Tetragonal PdAl2F5 from first principles

This crystal was derived from PdTl2F5 (P4/mmm) by replacing Tl by Al.

How was it computed?
r2SCAN: meta-GGA DFT (VASP), gave the structure
PBEsol: plane-wave DFT (Quantum ESPRESSO), relaxed for itself
SevenNet-l3i5: machine-learned potential, relaxed for itself

Computing times, on virtual CPUs of a shared Intel Xeon server
Method | k-points | One run
r2SCAN (VASP) | 6×6×8 | not given
r2SCAN (GPAW) | 6×6×8 | 3.5 min on 6 CPUs
PBEsol (Quantum ESPRESSO) | 6×6×8 | not given
OFR2 (VASP) | 6×6×8 | not given
SevenNet-l3i5 | n/a | under 1 s on 1 CPU
PBEsol+DMFT (w2dynamics) | 8×6×6 | not given
One run is the wall time to compute the 8-atom cell from scratch, at fixed geometry with those k-points, plus any analysis of its bands, orbitals and charges, which differs between methods. DMFT's k-points and times are for primitive cells, which can have fewer atoms, and one run covers its bands and all the iterations of its loop.

A machine-learned potential finds that this structure, once disturbed, distorts and gains at least 1253 meV per atom. The density of states is a broadened average over interpolated bands, and can be 20% or more from the value at the Fermi level itself.

What does the calculation predict?
Formation energy (eV/atom): r2SCAN gives −1.239, PBEsol gives −1.120, SevenNet-l3i5 gives −1.174
Volume per atom (Å³): r2SCAN gives 17.63, PBEsol gives 16.87, SevenNet-l3i5 gives 16.57
Density of states at E_F (states/eV per atom): r2SCAN gives 0.07, PBEsol gives 0.11

It has no band gap in r2SCAN, and the states at the Fermi level are mainly Pd d and F p. The hybrid HSE06 in the program VASP has no result, as it failed a test of convergence. Dynamical mean-field theory (PBEsol+DMFT in w2dynamics; U = 5.2 eV and J = 0.7 eV on Pd d; a static U of 12 eV on F p) describes the paramagnet at 600 K. Such results depend on U and J, and some true Mott insulators stay metals. The paramagnet is a metal whose carriers scatter off the localised d electrons of Pd, so no mass enhancement is given. It has unscreened d moments of up to 1.7 μB.

What is known of its stability?
At 0 K, SevenNet-l3i5 finds it unstable, with imaginary vibration at the zone centre (down to 271i cm⁻¹).

Where are the atoms?
The crystal is tetragonal (P4/mmm). Its primitive cell in POSCAR format:
PdAl2F5
1.0
5.7873 0 0
0 5.7873 0
0 0 4.2102
F Pd Al
5 1 2
Direct
0 0 0.5
0.2394 0.2394 0
0.7605 0.7605 0
0.7605 0.2394 0
0.2394 0.7605 0
0 0 0
0 0.5 0.5
0.5 0 0.5